Crystal record: Cr3Mn5O12 (R-3)

The starting structure is that of Mn7CdO12 (R-3), with the Mn on one of its sites replaced by Cr, and Cd replaced by Mn.

Method
VASP relaxed the atoms and the lattice in PBE+U, with PBE PAW potentials (O, Cr_pv, Mn_pv), a 520 eV cutoff, Gaussian smearing of 0.05 eV, U = 3.7 eV on Cr d, U = 3.9 eV on Mn d and 4×4×4 k-points along the computed cell's own vectors. r2SCAN was run once at that geometry, with no U, from the same starting spins. Its potential for Cr has the 3p shell in the core. The spins are collinear and spin–orbit coupling is left out, so no moment has an orbital part. An atom's moment is the part within a sphere round it, so the atoms' moments needn't add up to the cell's. In a test, such moments on V to Ni lay typically 0.2 to 0.4 μB from measured ordered moments. In a test, a search of spin orders like the one below ended with antiparallel spins for three in four known antiferromagnets, and with parallel ones for seven in eight ferromagnets.

Computing times, on virtual CPUs of a shared server
Method | k-points | Work | Runs | Total CPU time
PBE+U (VASP) | 4×4×4 | 1 cell of 20 atoms, relaxed | 4 | 1.7 h
r2SCAN (VASP) | 4×4×4 | 1 cell of 20 atoms, fixed geometry | 1 | 35 min
A total includes any relaxation, mostly from another method's geometry, and further runs for band edges, spin states, other properties or references, whose cells and meshes can differ.

The PBE+U formation energy is against the pure elements, each relaxed by the same method but with no U on Cr or Mn. It includes the fitted corrections of Wang et al. (2021) that the Materials Project uses: −0.687 eV for each O, −1.999 eV for each Cr and −1.668 eV for each Mn. In a test on known compounds, such values lay typically 0.05 eV per atom from measured enthalpies, and over 0.18 in one case of ten. It doesn't show whether the crystal is stable against other compounds.

Structure
The crystal is trigonal, R-3 (No. 148, hexagonal axes), with a = 10.505 Å, c = 6.449 Å. These and the sites are of the conventional cell, and the computed one has 20 atoms.

Element | Site | Position | Spin moment in PBE+U (μB) | Spin moment in r2SCAN (μB)
O | 18f | 0.0445, 0.2671, 0.0880 | −0.02 | 0.04
O | 18f | 0.1555, 0.1425, 0.3249 | −0.05 | 0.01
Cr | 9d | 0, 1/2, 1/2 | 2.90 | 2.82
Mn | 9e | 0, 1/2, 0 | 3.96 | 3.85
Mn | 3b | 0, 0, 1/2 | 3.18 | 3.00
Mn | 3a | 0, 0, 0 | 4.70 | 4.65

Results
Property | Method and value
Net spin moment of the 20-atom cell | PBE+U gives 29.00 μB, r2SCAN gives 29.00 μB
Formation energy | PBE+U gives −2.068 eV/atom
Volume | PBE+U gives 10.27 Å³ per atom

In PBE+U the state given has parallel spins, and a gap at the computed k-points. Its spins started with sizes of 4 μB on Cr and 5 μB on Mn. The crystal was first relaxed from a start with parallel spins, and two other patterns of signs were then tried at that geometry. The first state is the one given. The nearest other had antiparallel spins that don't cancel, with a net moment of 7.00 μB for this cell, and lay 11 meV per atom of Cr or Mn above it. An order that wasn't tried may lie lower. The relaxation kept the symmetry of the atoms and their starting spins. Any distortions of under 0.02 Å were then averaged out.